Orthorhombic Mn2PtGa from first principles

The starting structure is that of MnGa (P4/mmm), with half of the Ga replaced by Pt in one ordered arrangement.

Structure relaxed by PBEsol in the program VASP. Also run on that structure: TPSS (VASP) and all-electron LDA (VWN) (FLEUR). Relaxed separately: the machine-learned potential MACE-MPA-0.

Computing times, on virtual CPUs of a shared Intel Xeon server
Method | k-points | One run
PBEsol (VASP) | 8×8×7 | not given
LDA (VWN) (FLEUR) | 8×8×7 | 7.9 min on 4 CPUs
TPSS (VASP) | 8×8×7 | not given
MACE-MPA-0 | n/a | under 1 s on 1 CPU
One run is the wall time to compute the 8-atom cell from scratch, at fixed geometry with those k-points, plus any analysis of its bands, orbitals and charges, which differs between methods.

The formation energy's elemental references include antiferromagnetic fcc Mn. The density of states is a broadened average over interpolated bands, and can be 20% or more from the value at the Fermi level itself. Bulk Mn2PtGa was computed with one antiparallel order, which can lower its symmetry. At its relaxed geometry under PBEsol, the parallel order ends about 115 meV per magnetic atom higher, and no other order was tried. The k-mesh alone can make changes of about 3% in the density of states, so its trend here is hardly resolved.

The crystal is orthorhombic, Pmmm (No. 47), with a = 2.748 Å, b = 3.755 Å, c = 5.250 Å. Its sites are Mn 2t (1/2, 1/2, 0.249); Ga 1a (0, 0, 0); Pt 1c (0, 0, 1/2).

Property | Method and value
Formation energy (eV/atom) | PBEsol gives −0.241, MACE-MPA-0 gives −0.296
Volume per atom (Å³) | PBEsol gives 13.54, MACE-MPA-0 gives 14.31
Bulk modulus (GPa) | MACE-MPA-0 gives 129
Density of states within 0.4 eV of E_F (states/eV per atom) | PBEsol gives 0.78, TPSS gives 0.71, LDA (VWN) gives 0.88

It has no band gap in PBEsol, and the states at the Fermi level are mainly Mn d.

At 0 K, MACE-MPA-0 finds no imaginary vibration in a supercell of 64 atoms.